Relaxed structures: MgO

In MgO, one Mg atom in 16 was replaced by Li or In. All runs used one cell of 32 atoms, in which the atoms and the lattice relaxed.

Li substituting for Mg in MgO (F-43m), 1 in 16, spin-polarized, relaxed in PBE (VASP):
{"group": "I-43m", "cell": {"a": 9.214}, "sites": [["Li", "2a", 0, 0, 0], ["Mg", "6b", 0, 0, 0.5], ["Mg", "24g", 0.0015, 0.2494, 0.2494], ["O", "8c", 0.1281, 0.1281, 0.8719], ["O", "24g", 0.1242, 0.3747, 0.6253]]}

In substituting for Mg in MgO (F-43m), 1 in 16, relaxed in PBE (VASP):
{"group": "I-43m", "cell": {"a": 9.302}, "sites": [["In", "2a", 0, 0, 0], ["Mg", "6b", 0, 0, 0.5], ["Mg", "24g", 0.0021, 0.2533, 0.2533], ["O", "8c", 0.1346, 0.1346, 0.8654], ["O", "24g", 0.124, 0.124, 0.3752]]}
